Relaxed structures from a DFT study of interstitial Mg in Si3N4 (P63/m)

They can include metastable forms and reference structures, such as a clean host or a free molecule. Learned potentials proposed many of the starting structures, and made any amorphous part.

A periodic cell (MgN48Si36, charge +2), relaxed in r2SCAN:
85
Lattice="3.8028 -6.5866 5.8122 -7.6055 0 5.8122 -3.8028 -6.5866 -5.8122" pbc="T T T"
N -2.76 -8.785 -2.183
N -6.228 -6.393 -2.183
N -2.421 -4.586 -2.181
N -1.011 -11 -0.722
Si -3.583 -9.266 -0.73
N -5.172 -8.57 -0.728
N -9.02 -6.801 -0.722
N -1.402 -6.783 -0.727
Si -6.231 -5.44 -0.73
Si -1.593 -5.06 -0.73
N -4.834 -4.413 -0.727
N -1.378 -1.965 -0.722
Si -0.205 -10.496 0.737
N -7.609 -8.794 0.736
N -2.771 -8.764 0.72
N 0.011 -8.782 0.736
Si -6.012 -8.117 0.722
Si -8.986 -7.751 0.736
Si -1.374 -7.738 0.722
N -6.203 -6.394 0.72
N -2.434 -4.608 0.72
Si -4.022 -3.912 0.722
N -3.811 -2.19 0.735
Si -2.218 -1.52 0.737
Si -2.402 -12.025 2.182
Si -5.357 -11.609 2.156
N -3.781 -10.976 2.181
N -1.01 -11.009 2.181
Si -3.581 -9.254 2.169
N -5.184 -8.592 2.175
N -9.027 -6.797 2.18
N -1.378 -6.783 2.175
Si -6.221 -5.449 2.168
Si 1.321 -5.424 2.156
Si -9.212 -5.083 2.184
Si -1.605 -5.064 2.169
N -7.614 -4.415 2.181
N -4.846 -4.392 2.175
N -0.013 -4.375 2.181
Si -7.373 -2.734 2.156
Si 0.205 -2.657 2.183
N -1.372 -1.96 2.18
N -6.305 -11.319 3.618
Si -0.221 -10.51 3.637
Si -7.838 -10.444 3.65
N -7.597 -8.762 3.624
N -2.792 -8.755 3.625
N -0.021 -8.787 3.624
Si 1.555 -8.155 3.649
Si -5.998 -8.094 3.621
Si -8.99 -7.729 3.637
Si -1.4 -7.738 3.621
N -6.183 -6.38 3.625
N 1.546 -6.391 3.619
N -2.431 -4.631 3.625
Si -4.008 -3.933 3.621
N -3.79 -2.215 3.624
N -6.648 -2.058 3.618
Si -2.198 -1.526 3.636
Si -5.126 -1.167 3.649
Si -5.393 -11.662 5.098
N -3.813 -10.982 5.069
Si -3.597 -9.268 5.068
N -5.184 -8.571 5.077
N -1.396 -6.794 5.077
Si -6.225 -5.426 5.069
Si 1.387 -5.428 5.098
Si -1.585 -5.071 5.069
N -7.602 -4.383 5.069
N -4.829 -4.4 5.077
N 0.007 -4.401 5.068
Si -7.402 -2.675 5.098
N -6.223 -11.192 6.54
N -2.792 -8.764 6.527
Si -6.015 -8.101 6.519
Si -1.387 -7.749 6.519
N -6.19 -6.376 6.527
N 1.395 -6.384 6.54
N -2.425 -4.626 6.527
Si -4.006 -3.916 6.519
N -6.579 -2.191 6.54
N -5.102 -8.444 7.999
N -1.548 -6.787 7.999
N -4.759 -4.536 7.999
Mg -3.805 -6.588 8.711

A periodic cell (MgN48Si36), relaxed in r2SCAN:
85
Lattice="3.8028 -6.5866 5.8122 -7.6055 0 5.8122 -3.8028 -6.5866 -5.8122" pbc="T T T"
N -2.787 -8.753 -2.184
N -6.184 -6.385 -2.182
N -2.436 -4.625 -2.183
N -1.034 -10.981 -0.745
Si -3.589 -9.259 -0.73
N -5.173 -8.559 -0.731
N -8.983 -6.785 -0.742
N -1.413 -6.79 -0.73
Si -6.224 -5.438 -0.729
Si -1.597 -5.068 -0.73
N -4.824 -4.42 -0.73
N -1.381 -2.001 -0.744
Si -0.218 -10.506 0.717
N -7.607 -8.779 0.722
N -2.783 -8.758 0.721
N -0.008 -8.788 0.721
Si -6.01 -8.111 0.721
Si -8.987 -7.736 0.716
Si -1.384 -7.74 0.721
N -6.194 -6.389 0.721
N -2.435 -4.621 0.721
Si -4.018 -3.919 0.721
N -3.795 -2.204 0.717
Si -2.204 -1.526 0.715
Si -2.416 -12.034 2.168
Si -5.357 -11.624 2.173
N -3.774 -10.966 2.17
N -1.015 -11.013 2.169
Si -3.584 -9.25 2.177
N -5.17 -8.55 2.174
N -9.029 -6.793 2.169
N -1.418 -6.789 2.173
Si -6.218 -5.449 2.176
Si 1.321 -5.416 2.17
Si -9.213 -5.071 2.169
Si -1.612 -5.066 2.178
N -7.61 -4.426 2.17
N -4.819 -4.426 2.174
N -0.029 -4.369 2.171
Si -7.38 -2.727 2.172
Si 0.214 -2.658 2.169
N -1.37 -1.96 2.17
N -6.182 -11.091 3.622
Si -0.222 -10.516 3.626
Si -7.824 -10.448 3.634
N -7.603 -8.751 3.633
N -0.032 -8.798 3.631
N -2.79 -8.749 3.633
Si -5.998 -8.108 3.634
Si 1.551 -8.148 3.634
Si -8.995 -7.728 3.627
Si -1.391 -7.73 3.634
N -6.185 -6.385 3.634
N 1.305 -6.399 3.616
N -2.438 -4.627 3.635
Si -4.024 -3.925 3.635
N -6.51 -2.284 3.622
N -3.781 -2.215 3.634
Si -2.199 -1.522 3.627
Si -5.143 -1.169 3.632
Si -5.385 -11.639 5.075
N -3.794 -10.973 5.086
Si -3.585 -9.256 5.088
N -5.166 -8.541 5.098
N -1.422 -6.791 5.096
Si -6.223 -5.443 5.087
Si 1.368 -5.434 5.073
Si -1.598 -5.065 5.087
N -7.606 -4.404 5.087
N -4.814 -4.433 5.099
N -0.005 -4.389 5.081
Si -7.385 -2.694 5.074
N -6.241 -11.217 6.52
N -2.767 -8.776 6.548
Si -6.021 -8.122 6.543
Si -1.362 -7.742 6.542
N -6.22 -6.39 6.549
N 1.43 -6.386 6.516
N -2.421 -4.598 6.549
Si -4.02 -3.905 6.543
N -6.593 -2.161 6.519
N -5.214 -8.652 7.997
N -1.28 -6.779 7.993
N -4.882 -4.343 7.999
Mg -3.824 -6.582 8.754

A periodic cell (MgN48Si36, charge +1, atomic moments summing to 0.4 μB), relaxed in r2SCAN:
85
Lattice="3.8028 -6.5866 5.8122 -7.6055 0 5.8122 -3.8028 -6.5866 -5.8122" pbc="T T T"
N -2.774 -8.769 -2.184
N -6.205 -6.389 -2.184
N -2.428 -4.606 -2.185
N -1.022 -10.991 -0.736
Si -3.585 -9.263 -0.73
N -5.17 -8.564 -0.728
N -9.002 -6.794 -0.735
N -1.409 -6.785 -0.728
Si -6.228 -5.44 -0.73
Si -1.596 -5.063 -0.73
N -4.829 -4.418 -0.728
N -1.38 -1.982 -0.736
Si -0.211 -10.501 0.725
N -7.608 -8.787 0.73
N -2.776 -8.76 0.721
N 0.002 -8.785 0.729
Si -6.011 -8.115 0.722
Si -8.986 -7.744 0.724
Si -1.378 -7.738 0.722
N -6.198 -6.392 0.721
N -2.435 -4.614 0.72
Si -4.02 -3.915 0.722
N -3.803 -2.197 0.727
Si -2.211 -1.523 0.724
Si -2.407 -12.03 2.173
Si -5.351 -11.612 2.164
N -3.772 -10.969 2.174
N -1.011 -11.013 2.173
Si -3.582 -9.249 2.173
N -5.177 -8.569 2.176
N -9.03 -6.795 2.173
N -1.399 -6.788 2.175
Si -6.217 -5.45 2.172
Si 1.315 -5.418 2.162
Si -9.213 -5.078 2.173
Si -1.611 -5.067 2.173
N -7.612 -4.424 2.174
N -4.831 -4.409 2.176
N -0.026 -4.37 2.175
Si -7.375 -2.736 2.164
Si 0.21 -2.656 2.174
N -1.369 -1.958 2.173
N -6.246 -11.205 3.615
Si -0.222 -10.517 3.631
Si -7.833 -10.436 3.641
N -2.794 -8.751 3.631
N -0.033 -8.796 3.629
N -7.6 -8.749 3.629
Si 1.545 -8.158 3.641
Si -5.997 -8.098 3.63
Si -8.995 -7.726 3.631
Si -1.398 -7.734 3.63
N -6.182 -6.381 3.63
N 1.425 -6.397 3.613
N -2.435 -4.632 3.631
Si -4.014 -3.932 3.631
N -6.578 -2.166 3.615
N -3.778 -2.219 3.63
Si -2.194 -1.524 3.631
Si -5.123 -1.171 3.64
Si -5.39 -11.652 5.082
N -3.804 -10.979 5.076
Si -3.592 -9.263 5.08
N -5.176 -8.559 5.089
N -1.406 -6.792 5.088
Si -6.225 -5.434 5.079
Si 1.378 -5.432 5.082
Si -1.591 -5.069 5.079
N -7.604 -4.393 5.076
N -4.823 -4.415 5.09
N 0.002 -4.395 5.074
Si -7.393 -2.682 5.082
N -6.232 -11.203 6.527
N -2.78 -8.772 6.539
Si -6.017 -8.111 6.534
Si -1.376 -7.744 6.534
N -6.208 -6.382 6.539
N 1.41 -6.385 6.527
N -2.421 -4.612 6.539
Si -4.013 -3.912 6.534
N -6.585 -2.177 6.528
N -5.159 -8.551 8.003
N -1.411 -6.781 8.001
N -4.823 -4.437 8.004
Mg -3.824 -6.582 8.746

A periodic cell (MgN48Si36, charge +2), relaxed in r2SCAN:
85
Lattice="3.8028 -6.5866 5.8122 -7.6055 0 5.8122 -3.8028 -6.5866 -5.8122" pbc="T T T"
Mg -3.822 -6.578 -3.324
N -2.85 -8.688 -2.195
N -6.139 -6.378 -2.199
N -2.497 -4.697 -2.197
N -1.049 -10.986 -0.737
Si -3.625 -9.262 -0.716
N -5.207 -8.556 -0.724
N -9.025 -6.795 -0.735
N -1.429 -6.798 -0.721
Si -6.247 -5.424 -0.719
Si -1.612 -5.076 -0.716
N -4.845 -4.406 -0.722
N -1.41 -1.981 -0.736
Si -0.232 -10.489 0.701
N -7.632 -8.779 0.733
N -2.8 -8.774 0.725
N -0.026 -8.789 0.734
Si -6.041 -8.102 0.731
Si -9.003 -7.752 0.702
Si -1.405 -7.746 0.734
N -6.236 -6.38 0.723
N -2.445 -4.604 0.727
Si -4.033 -3.911 0.734
N -3.822 -2.195 0.734
Si -2.248 -1.521 0.702
Si -2.527 -11.999 2.162
Si -5.442 -11.651 2.17
N -0.986 -11.125 2.179
N -3.855 -10.954 2.177
Si -3.626 -9.236 2.179
N -5.203 -8.542 2.177
N -9.174 -6.781 2.179
N -1.446 -6.799 2.179
Si 1.365 -5.453 2.169
Si -6.224 -5.436 2.179
Si -1.632 -5.087 2.181
Si -9.165 -5.009 2.165
N -7.597 -4.378 2.178
N -4.834 -4.418 2.179
N -0.031 -4.423 2.177
Si -7.406 -2.655 2.171
Si 0.21 -2.749 2.167
N -1.319 -1.854 2.179
N -6.267 -11.213 3.627
Si -7.843 -10.506 3.619
N -7.624 -8.787 3.619
N -2.796 -8.779 3.628
N -0.026 -8.778 3.62
Si -6.031 -8.104 3.631
Si 1.572 -8.105 3.619
Si -1.412 -7.735 3.634
N -6.243 -6.384 3.628
N 1.396 -6.387 3.625
N -2.444 -4.595 3.629
Si -4.04 -3.92 3.634
N -6.614 -2.161 3.628
N -3.833 -2.199 3.619
Si -5.213 -1.152 3.621
Si -0.245 -10.467 3.653
Si -8.976 -7.752 3.653
Si -2.261 -1.541 3.652
Si -5.416 -11.66 5.067
N -3.828 -10.983 5.076
Si -3.614 -9.262 5.081
N -5.206 -8.572 5.079
N -1.421 -6.788 5.082
Si -6.253 -5.434 5.081
Si 1.359 -5.426 5.065
Si -1.617 -5.064 5.082
N -7.637 -4.387 5.075
N -4.858 -4.404 5.08
N -0.02 -4.387 5.075
Si -7.427 -2.673 5.068
N -6.268 -11.24 6.538
N -2.803 -8.755 6.531
Si -6.034 -8.112 6.531
Si -1.404 -7.735 6.534
N -6.22 -6.391 6.529
N 1.415 -6.375 6.534
N -2.462 -4.614 6.531
Si -4.045 -3.914 6.531
N -6.634 -2.151 6.538
N -5.21 -8.588 7.984
N -1.406 -6.782 7.987
N -4.868 -4.393 7.984

A periodic cell (MgN48Si36), relaxed in r2SCAN:
85
Lattice="3.8028 -6.5866 5.8122 -7.6055 0 5.8122 -3.8028 -6.5866 -5.8122" pbc="T T T"
Mg -3.607 -6.54 -4.806
N -2.789 -8.744 -2.196
N -6.218 -6.362 -2.208
N -2.449 -4.617 -2.213
N -1.427 -6.77 -0.755
Si -6.212 -5.405 -0.75
N -1.411 -2.069 -0.8
N -1.065 -10.971 -0.734
Si -3.62 -9.216 -0.743
N -5.186 -8.497 -0.726
N -9.065 -6.777 -0.708
Si -1.608 -5.041 -0.742
N -4.819 -4.374 -0.74
Si -0.272 -10.41 0.698
N -7.569 -8.792 0.726
N -2.795 -8.74 0.712
N -0.01 -8.733 0.691
Si -5.997 -8.066 0.719
Si -8.918 -7.79 0.701
Si -1.406 -7.702 0.709
N -6.215 -6.349 0.71
N -2.438 -4.619 0.705
Si -3.978 -3.817 0.706
N -3.703 -2.124 0.717
Si -1.98 -1.306 0.728
N -1.045 -10.996 2.14
N -9.092 -6.77 2.126
N -4.817 -4.362 2.149
Si -2.511 -11.985 2.151
Si -5.417 -11.635 2.172
N -3.852 -10.912 2.21
Si -3.609 -9.217 2.175
N -5.183 -8.507 2.171
N -1.427 -6.771 2.159
Si -6.199 -5.393 2.156
Si 1.383 -5.444 2.169
Si -9.163 -5.002 2.179
Si -1.614 -5.045 2.164
N -7.591 -4.356 2.159
N 0.003 -4.42 2.16
Si 0.185 -2.721 2.195
N -1.433 -2.132 2.253
N -6.254 -11.181 3.636
Si -7.84 -10.48 3.623
Si -0.231 -10.478 3.61
N -7.622 -8.756 3.607
N -0.024 -8.771 3.577
N -2.793 -8.736 3.62
Si -6.022 -8.08 3.618
Si 1.577 -8.117 3.619
Si -9.007 -7.725 3.618
Si -1.394 -7.716 3.613
N -6.205 -6.355 3.607
N 1.399 -6.377 3.628
N -2.464 -4.623 3.619
Si -4.025 -3.887 3.615
N -6.595 -2.165 3.618
Si -2.236 -1.524 3.624
Si -5.21 -1.137 3.622
N -3.835 -2.169 3.661
N -0.054 -4.322 5.021
Si -5.385 -11.617 5.063
N -3.804 -10.952 5.087
Si -3.578 -9.226 5.082
N -5.185 -8.549 5.065
N -1.431 -6.771 5.054
Si -6.225 -5.418 5.069
Si 1.289 -5.393 5.067
Si -1.618 -5.056 5.064
N -7.609 -4.396 5.065
N -4.831 -4.393 5.073
Si -7.416 -2.685 5.052
N -6.285 -11.216 6.533
N -2.747 -8.724 6.52
Si -6.008 -8.082 6.515
Si -1.289 -7.704 6.525
N -6.184 -6.369 6.516
N 1.024 -6.278 6.51
N -2.439 -4.611 6.528
Si -4.016 -3.923 6.527
N -6.571 -2.194 6.536
Si -3.579 -9.213 7.959
N -5.187 -8.55 7.958
N -1.444 -6.767 8.003
N -4.83 -4.402 7.983

A periodic cell (MgN48Si36), relaxed in r2SCAN:
85
Lattice="3.8028 -6.5866 5.8122 -7.6055 0 5.8122 -3.8028 -6.5866 -5.8122" pbc="T T T"
N -2.778 -8.745 -2.183
N -6.181 -6.376 -2.19
N -2.419 -4.616 -2.177
N -1.008 -10.996 -0.734
Si -3.575 -9.229 -0.729
N -5.172 -8.55 -0.729
N -9.026 -6.786 -0.736
N -1.433 -6.788 -0.721
Si -6.211 -5.441 -0.734
Si -1.576 -5.062 -0.725
N -4.815 -4.413 -0.73
N -1.358 -1.969 -0.731
Si -0.21 -10.496 0.721
N -2.786 -8.75 0.737
N -0.021 -8.779 0.737
N -7.598 -8.75 0.73
Si -6.004 -8.093 0.731
Si -8.996 -7.727 0.72
Si -1.389 -7.728 0.726
N -6.184 -6.372 0.721
N -2.426 -4.609 0.732
Si -4.017 -3.916 0.727
N -3.799 -2.194 0.71
Si -2.2 -1.52 0.718
N -7.622 -4.362 2.149
Si -2.419 -12.015 2.173
Si -5.403 -11.646 2.171
N -3.805 -10.977 2.172
N -1.017 -10.996 2.175
Si -3.591 -9.263 2.182
N -5.178 -8.564 2.184
N -9.042 -6.783 2.166
N -1.41 -6.783 2.192
Si -6.266 -5.421 2.17
Si 1.381 -5.434 2.165
Si -9.203 -5.063 2.174
Si -1.585 -5.048 2.18
N -4.843 -4.396 2.184
N 0.005 -4.384 2.19
Si -7.398 -2.656 2.167
Si 0.218 -2.663 2.178
N -1.373 -1.969 2.175
N -6.242 -11.216 3.618
Si -7.818 -10.494 3.621
Si -0.2 -10.514 3.629
N -7.611 -8.785 3.622
N -2.748 -8.792 3.646
N 0.036 -8.797 3.63
Si -6.022 -8.09 3.633
Si 1.622 -8.102 3.628
Si -1.312 -7.764 3.613
Si -8.972 -7.722 3.625
N -6.436 -6.384 3.592
N 1.414 -6.379 3.627
Si -4.04 -3.854 3.624
N -6.592 -2.157 3.616
N -3.8 -2.158 3.608
Si -2.201 -1.508 3.625
Si -5.194 -1.134 3.621
N -2.42 -4.571 3.65
Mg -3.665 -6.581 4.437
Si -5.409 -11.65 5.078
N -3.801 -11.011 5.075
Si -3.602 -9.315 5.09
N -5.247 -8.701 5.09
N -1.393 -6.769 5.06
Si -6.193 -5.454 5.062
Si 1.406 -5.431 5.079
Si -1.535 -4.995 5.095
N -7.591 -4.396 5.092
N 0.041 -4.365 5.089
N -4.899 -4.247 5.081
Si -7.375 -2.686 5.082
N -6.242 -11.21 6.536
N -2.782 -8.759 6.515
Si -6.033 -8.122 6.531
Si -1.371 -7.741 6.529
N -6.233 -6.392 6.535
N 1.41 -6.38 6.532
N -2.429 -4.59 6.52
Si -4.027 -3.868 6.533
N -6.588 -2.165 6.539
N -5.176 -8.544 7.978
N -1.414 -6.783 7.969
N -4.822 -4.408 7.976

A periodic cell (MgN96Si72, charge +2), relaxed in r2SCAN:
169
Lattice="0 13.1731 0 11.4083 6.5866 0 -3.8028 6.5866 -11.6244" pbc="T T T"
N -2.432 8.549 -10.896
N 1.014 10.999 -10.908
N 3.802 10.974 -10.903
Si -2.215 11.656 -10.899
Si 5.387 11.653 -10.88
Si 2.421 12.013 -10.899
N -2.39 13.381 -10.907
N 5.221 13.38 -10.896
N 1.376 15.139 -10.908
Si -0.206 15.85 -10.899
Si 7.399 15.855 -10.88
N -2.789 17.591 -10.896
N 0.004 17.566 -10.903
N 4.824 17.576 -10.9
N 7.602 17.567 -10.903
Si 1.597 18.243 -10.896
Si -1.377 18.598 -10.88
Si 6.219 18.608 -10.896
N 1.401 19.967 -10.899
N 5.183 21.736 -10.899
Si 3.592 22.428 -10.895
Si 0.208 10.5 -9.453
Si -2.419 14.33 -9.452
Si 2.211 14.69 -9.452
N -1.41 6.378 -9.438
Si -1.589 8.103 -9.436
N 0 8.783 -9.45
N 2.785 8.762 -9.445
N -1.379 11.202 -9.45
N 6.229 11.205 -9.438
N 2.396 12.965 -9.45
Si 5.185 14.332 -9.436
N 6.59 15.35 -9.438
N -1.017 15.352 -9.449
N 3.802 15.368 -9.45
Si 4.012 17.086 -9.443
N 2.428 17.79 -9.445
N 6.196 19.554 -9.446
Si 1.382 20.915 -9.443
Si 6.014 21.278 -9.443
N 7.607 21.955 -9.45
Si 7.812 23.67 -9.436
Si -1.384 5.43 -7.984
N -2.424 8.558 -7.987
Si 3.593 9.261 -7.993
N 1.016 10.997 -7.998
N 3.803 10.979 -7.986
Si -2.214 11.657 -8
Si 5.394 11.657 -7.984
Si 2.42 12.014 -8
N -2.392 13.382 -7.998
N 5.209 13.382 -7.986
N 1.377 15.141 -7.998
Si -0.206 15.849 -8
Si 7.398 15.847 -7.984
N -0.001 17.564 -7.986
N 4.821 17.584 -7.991
N 7.606 17.563 -7.986
Si 1.592 18.241 -7.993
Si 6.223 18.604 -7.993
N 1.41 19.965 -7.991
N 5.177 21.73 -7.991
N 8.623 24.167 -7.987
Si 0.207 10.491 -6.556
Si 2.219 14.694 -6.556
Si 8.982 20.921 -6.556
N -1.413 6.378 -6.529
Si 1.387 7.739 -6.54
Si -1.588 8.103 -6.538
N 0.004 8.779 -6.533
N 2.781 8.77 -6.536
Si 7.811 10.497 -6.538
N -1.371 11.211 -6.54
N 6.23 11.207 -6.529
N 2.384 12.967 -6.54
Si 5.185 14.333 -6.537
N -1.014 15.342 -6.54
N 6.591 15.347 -6.528
N 3.803 15.373 -6.533
Si 4.013 17.091 -6.541
N 2.423 17.783 -6.537
N 6.204 19.553 -6.537
Si 6.009 21.276 -6.54
N 7.602 21.953 -6.533
N -0.008 4.381 -5.066
Si 1.589 5.061 -5.089
Si -1.388 5.429 -5.083
N 1.413 6.784 -5.084
N 5.169 8.558 -5.084
Si 3.588 9.267 -5.089
N 1.012 10.997 -5.088
N 3.798 10.99 -5.066
N 8.631 10.979 -5.081
Si 5.395 11.661 -5.083
Si 2.418 12.011 -5.105
N 5.192 13.382 -5.08
N 1.378 15.137 -5.088
N 8.993 15.159 -5.08
Si -0.203 15.848 -5.105
Si 7.401 15.844 -5.082
N 4.826 17.591 -5.085
N 7.618 17.562 -5.066
Si 9.193 18.247 -5.105
Si 6.231 18.606 -5.089
N 9.019 19.972 -5.088
Si 0.23 10.44 -3.654
Si 2.252 14.739 -3.654
Si 8.926 20.927 -3.654
N 2.419 4.592 -3.632
N 6.222 6.386 -3.632
Si 1.391 7.727 -3.636
Si 5.996 8.105 -3.636
N -0.003 8.762 -3.623
N 2.767 8.782 -3.632
N 7.59 8.795 -3.623
Si 7.812 10.516 -3.631
N 6.236 11.214 -3.631
N 2.261 12.977 -3.62
N 9.986 12.967 -3.631
Si 5.201 14.323 -3.631
Si 9.803 14.681 -3.631
N -0.96 15.229 -3.62
N 6.594 15.338 -3.631
N 3.822 15.376 -3.623
Si 4.021 17.101 -3.636
N 10.108 17.9 -3.62
Mg -0.001 13.174 -2.91
Si -0.23 2.733 -2.157
N 0.003 4.411 -2.189
Si 1.605 5.078 -2.181
Si 6.208 5.437 -2.181
N 1.422 6.793 -2.181
N 5.172 8.546 -2.181
Si 3.596 9.245 -2.181
N 3.819 10.966 -2.189
N 8.641 10.978 -2.18
N 0.961 11.116 -2.192
Si 5.412 11.655 -2.176
Si 2.482 12.006 -2.157
Si 10.017 12.033 -2.176
N 5.187 13.375 -2.179
N 1.301 15.034 -2.192
N 8.989 15.168 -2.179
Si 7.387 15.832 -2.176
N 4.815 17.595 -2.181
N 7.587 17.557 -2.189
Si 9.156 18.194 -2.158
N 9.147 19.956 -2.191
Si 4.008 3.916 -0.729
N 2.415 4.601 -0.732
N 6.216 6.378 -0.732
Si 1.388 7.744 -0.729
Si 8.991 7.748 -0.706
Si 6.013 8.099 -0.729
N 0.008 8.792 -0.745
N 2.777 8.781 -0.731
N 7.61 8.77 -0.745
N 10.397 8.762 -0.723
Si 0.203 10.498 -0.707
Si 7.82 10.493 -0.723
N 6.239 11.202 -0.728
N 2.39 12.962 -0.723
N 9.996 12.975 -0.728
Si 5.177 14.328 -0.723
Si 2.215 14.686 -0.706
Si 9.819 14.699 -0.723
N 6.582 15.342 -0.727
N 3.79 15.371 -0.745
N 10.03 17.796 -0.723

A periodic cell (MgN96Si72), relaxed in r2SCAN:
169
Lattice="0 13.1731 0 11.4083 6.5866 0 -3.8028 6.5866 -11.6244" pbc="T T T"
N -2.434 8.557 -10.892
N 1.013 10.992 -10.899
N 3.799 10.969 -10.908
Si 5.39 11.649 -10.901
Si -2.215 11.652 -10.897
Si 2.419 12.011 -10.898
N -2.398 13.377 -10.899
N 5.211 13.374 -10.898
N 1.369 15.139 -10.899
Si -0.214 15.846 -10.897
Si 7.389 15.844 -10.893
N -2.792 17.579 -10.897
N -0.007 17.564 -10.88
N 4.816 17.581 -10.894
N 7.602 17.56 -10.902
Si 1.585 18.241 -10.887
Si -1.39 18.6 -10.891
Si 6.219 18.597 -10.9
N 1.4 19.965 -10.897
N 5.169 21.719 -10.9
Si 3.585 22.428 -10.902
N 6.224 11.204 -9.454
N 2.385 12.967 -9.454
N 3.801 15.367 -9.452
N 6.207 19.548 -9.451
N -1.422 6.38 -9.436
Si -1.599 8.104 -9.442
N -0.01 8.78 -9.44
N 2.778 8.758 -9.449
Si 0.205 10.495 -9.446
N -1.381 11.195 -9.446
Si -2.424 14.325 -9.443
Si 5.178 14.316 -9.438
Si 2.207 14.691 -9.448
N 6.583 15.34 -9.439
N -1.024 15.35 -9.444
Si 4.008 17.084 -9.441
N 2.424 17.795 -9.434
Si 1.375 20.918 -9.447
Si 6.009 21.271 -9.447
N 7.6 21.95 -9.444
Si 7.805 23.669 -9.446
Si -1.393 5.424 -7.993
N -2.435 8.546 -7.979
Si 3.592 9.263 -7.994
N 1.013 10.995 -8
N 3.787 10.976 -8.017
Si -2.207 11.643 -7.99
Si 5.383 11.631 -7.987
Si 2.413 12.02 -7.998
N -2.382 13.368 -7.993
N 5.2 13.373 -7.981
N 1.365 15.149 -8.001
Si 7.382 15.837 -7.986
Si -0.212 15.852 -7.995
N -0.002 17.574 -7.975
N 4.824 17.595 -7.997
N 7.608 17.552 -7.986
Si 1.589 18.257 -7.988
Si 6.231 18.603 -7.996
N 1.403 19.982 -7.984
N 5.165 21.705 -8.001
N 8.631 24.154 -7.994
Si 7.807 10.464 -6.555
N 6.208 11.091 -6.594
N 2.365 12.971 -6.561
N 3.763 15.419 -6.585
N -1.442 6.37 -6.511
Si 1.406 7.763 -6.531
Si -1.569 8.119 -6.546
N 0.008 8.791 -6.523
N 2.797 8.786 -6.528
Si 0.24 10.515 -6.529
N -1.367 11.185 -6.535
Si 5.103 14.346 -6.539
Si 2.199 14.688 -6.548
N -1.01 15.346 -6.538
N 6.556 15.347 -6.527
Si 4.009 17.113 -6.547
N 2.437 17.831 -6.539
N 6.204 19.553 -6.546
Si 9.003 20.903 -6.541
Si 6.01 21.281 -6.541
N 7.619 21.926 -6.539
N 0.054 4.362 -5.079
Si 1.625 5.087 -5.083
Si -1.299 5.365 -5.093
N 1.403 6.803 -5.082
N 5.179 8.524 -5.088
Si 3.644 9.336 -5.086
N 1.067 11.016 -5.087
N 3.91 11.028 -5.079
N 8.654 10.961 -5.074
Si 5.637 11.846 -5.066
Si 2.526 12.04 -5.086
N 4.825 13.449 -5.1
N 1.382 15.131 -5.083
N 8.94 15.108 -5.077
Si -0.195 15.816 -5.083
Si 7.346 15.913 -5.095
N 4.825 17.589 -5.085
N 7.611 17.592 -5.088
Si 9.216 18.242 -5.089
Si 6.216 18.625 -5.087
N 9.05 19.957 -5.088
Mg 7.815 13.196 -4.803
N 9.922 12.969 -3.665
N 6.57 15.328 -3.653
N -1.01 2.169 -3.628
N 2.439 4.653 -3.627
N 6.199 6.376 -3.628
Si 1.42 7.761 -3.637
Si 6.005 8.104 -3.63
N 7.622 8.729 -3.631
N 0.028 8.797 -3.641
N 2.805 8.786 -3.642
Si 7.805 10.428 -3.603
Si 0.244 10.524 -3.644
N 2.368 12.971 -3.608
Si 5.106 14.331 -3.646
Si 2.202 14.688 -3.62
Si 9.862 14.738 -3.616
N 3.771 15.412 -3.59
Si 4.011 17.108 -3.623
N 10.041 17.769 -3.64
Si 9.009 20.889 -3.629
N 6.186 11.011 -3.548
Si -0.213 2.68 -2.173
N -0.004 4.405 -2.195
Si 1.592 5.081 -2.178
Si 6.23 5.429 -2.177
N 1.404 6.805 -2.187
N 5.162 8.52 -2.169
Si 3.595 9.258 -2.175
N 1.011 10.999 -2.17
N 8.626 10.978 -2.172
Si 5.379 11.612 -2.171
Si 2.412 12.021 -2.168
Si 10.009 12.008 -2.175
N 5.202 13.36 -2.197
N 8.978 15.136 -2.188
N 1.366 15.152 -2.167
Si 7.383 15.838 -2.186
N 4.826 17.59 -2.172
N 7.606 17.55 -2.194
Si 9.201 18.224 -2.183
N 9.034 19.948 -2.175
N 3.78 10.972 -2.141
Si 4.01 3.907 -0.727
N 2.424 4.618 -0.728
N 6.208 6.372 -0.724
Si 1.379 7.744 -0.725
Si 8.984 7.736 -0.726
Si 6.008 8.094 -0.724
N -0.008 8.777 -0.729
N 2.778 8.76 -0.722
N 7.6 8.775 -0.731
N 10.384 8.764 -0.723
Si 0.204 10.494 -0.725
Si 7.803 10.493 -0.717
N 6.224 11.202 -0.705
N 2.381 12.969 -0.712
N 9.988 12.963 -0.733
Si 5.178 14.311 -0.739
Si 2.207 14.692 -0.72
Si 9.812 14.688 -0.722
N 6.585 15.332 -0.736
N 3.801 15.363 -0.723
N 10.025 17.774 -0.729
